Relaxed structures: ZnS

In ZnS, every Zn atom was replaced by Mg or Cd. Each began in the structure of ZnS, and the atoms and the lattice relaxed within its symmetry.

MgS (P63mc), relaxed in PBEsol (our DFT code):
{"group": "P6_3mc", "cell": {"a": 4.003, "c": 26.021}, "sites": [["Mg", "2a", 0, 0, 0.4998], ["Mg", "2b", "1/3", "2/3", 0.125], ["Mg", "2b", "1/3", "2/3", 0.3745], ["Mg", "2b", "1/3", "2/3", 0.7502], ["S", "2a", 0, 0, 0.0939], ["S", "2b", "1/3", "2/3", 0.2191], ["S", "2b", "1/3", "2/3", 0.4687], ["S", "2b", "1/3", "2/3", 0.8441]]}

CdS (P63mc), relaxed in PBE+D3 (VASP):
{"group": "P6_3mc", "cell": {"a": 4.146, "c": 27.065}, "sites": [["Cd", "2a", 0, 0, 0.5], ["Cd", "2b", "1/3", "2/3", 0.125], ["Cd", "2b", "1/3", "2/3", 0.375], ["Cd", "2b", "1/3", "2/3", 0.75], ["S", "2a", 0, 0, 0.0938], ["S", "2b", "1/3", "2/3", 0.2188], ["S", "2b", "1/3", "2/3", 0.4688], ["S", "2b", "1/3", "2/3", 0.8439]]}
